Relaxed structures: SiGe

In SiGe, one Si atom in 18 was replaced by Al or P. All runs used one cell of 36 atoms, in which the atoms and the lattice relaxed.

SiGe (P3m1), relaxed in PBE:
{"group": "P3m1", "cell": {"a": 3.948, "c": 6.501}, "sites": [["Ge", "1a", 0, 0, 0.1921], ["Ge", "1a", 0, 0, 0.8078], ["Si", "1c", "2/3", "1/3", 0.3172], ["Si", "1c", "2/3", "1/3", 0.6829]]}

Al substituting for Si in SiGe (P3m1), 1 in 18, relaxed in PBE:
{"group": "R3m", "cell": {"a": 11.863, "c": 19.558}, "sites": [["Al", "3a", 0, 0, 0.0051], ["Ge", "9b", 0.2208, 0.4415, 0.7152], ["Ge", "9b", 0.2212, 0.4424, 0.8422], ["Ge", "9b", 0.2215, 0.4431, 0.3796], ["Ge", "9b", 0.2218, 0.4436, 0.0469], ["Ge", "9b", 0.2219, 0.1109, 0.8401], ["Ge", "9b", 0.222, 0.444, 0.1751], ["Si", "3a", 0, 0, 0.2165], ["Si", "3a", 0, 0, 0.3386], ["Si", "3a", 0, 0, 0.5501], ["Si", "3a", 0, 0, 0.6721], ["Si", "3a", 0, 0, 0.8805], ["Si", "18c", 0.0004, 0.3348, 0.3391], ["Si", "18c", 0.0011, 0.3338, 0.5508]]}

P substituting for Si in SiGe (P3m1), 1 in 18, relaxed in PBE:
{"group": "R3m", "cell": {"a": 11.836, "c": 19.539}, "sites": [["Ge", "9b", 0.2213, 0.1106, 0.7149], ["Ge", "9b", 0.2213, 0.4426, 0.7128], ["Ge", "9b", 0.2215, 0.1107, 0.1748], ["Ge", "9b", 0.2216, 0.1108, 0.3806], ["Ge", "9b", 0.2216, 0.1108, 0.5085], ["Ge", "9b", 0.222, 0.4439, 0.5101], ["P", "3a", 0, 0, 0.0038], ["Si", "3a", 0, 0, 0.2171], ["Si", "3a", 0, 0, 0.3383], ["Si", "3a", 0, 0, 0.5511], ["Si", "3a", 0, 0, 0.6723], ["Si", "3a", 0, 0, 0.8845], ["Si", "18c", 0.0002, 0.332, 0.3378], ["Si", "18c", 0.0004, 0.3343, 0.8835]]}
